Fe3RhPd2 (Cmmm)

The starting structure is a calculated one from the Alexandria database (agm005724701).

The geometry is from PBEsol (GPAW, 550 eV cutoff) under symmetry constraints. Single-point runs followed with r2SCAN (VASP) and MS1 (VASP). Values from the machine-learned potential MACE-MPA-0 follow a separate relaxation.

Computing times, on virtual CPUs of a shared AMD EPYC server
Method | k-points | One run
PBEsol (GPAW) | 10×10×10 | 6.8 min on 8 CPUs
r2SCAN (VASP) | 10×10×10 | not given
MS1 (VASP) | 10×10×10 | not given
MACE-MPA-0 | n/a | under 1 s on 1 CPU
PBEsol+DMFT (w2dynamics) | 10×10×10 | not given
One run is the wall time to compute the 6-atom cell from scratch, at fixed geometry with those k-points, plus any analysis of its bands, orbitals and charges, which differs between methods. DMFT's k-points and times are for primitive cells, which can have fewer atoms, and one run covers its bands and all the iterations of its loop.

MS1 is a meta-GGA “made simple”, with one fitted parameter. The density of states is a broadened average over interpolated bands, and can be 20% or more from the value at the Fermi level itself. Bulk Fe3RhPd2 was computed with parallel spins. At its relaxed geometry under PBEsol, one antiparallel start ends about 30 meV per magnetic atom higher, and no other order was tried.

Property | Method and value
Formation energy (eV/atom) | PBEsol gives −0.011, MACE-MPA-0 gives −0.032
Spin moment per atom (μB) | PBEsol gives 1.65, r2SCAN gives 1.79, MS1 gives 1.76
Volume per atom (Å³) | PBEsol gives 13.14, MACE-MPA-0 gives 13.90
Bulk modulus (GPa) | MACE-MPA-0 gives 169
Density of states at E_F (states/eV per atom) | PBEsol gives 0.89, r2SCAN gives 0.74, MS1 gives 0.77

It has no band gap in PBEsol. Dynamical mean-field theory (PBEsol+DMFT in w2dynamics; U = 6.6 eV and J = 0.82 eV on Fe d; U = 5.1 eV and J = 0.7 eV on Pd d; U = 4.5 eV and J = 0.67 eV on Rh d) describes the paramagnet at 600 K. Such results depend on U and J. The paramagnet is a bad metal, in which d electrons of Fe scatter too strongly to form quasiparticles, so it has no mass enhancement. It has unscreened d moments of up to 2.6 μB.

At 0 K, MACE-MPA-0 finds no imaginary vibration in a supercell of 48 atoms.

data_Fe3RhPd2
_symmetry_space_group_name_H-M 'Cmmm'
_symmetry_Int_Tables_number 65
_cell_length_a 3.782
_cell_length_b 11.405
_cell_length_c 3.655
_cell_angle_alpha 90
_cell_angle_beta 90
_cell_angle_gamma 90
loop_
_atom_site_label
_atom_site_fract_x
_atom_site_fract_y
_atom_site_fract_z
Fe1 0 0 0
Fe2 0 0.3359 0
Rh1 0 0.5 0.5
Pd1 0 0.1671 0.5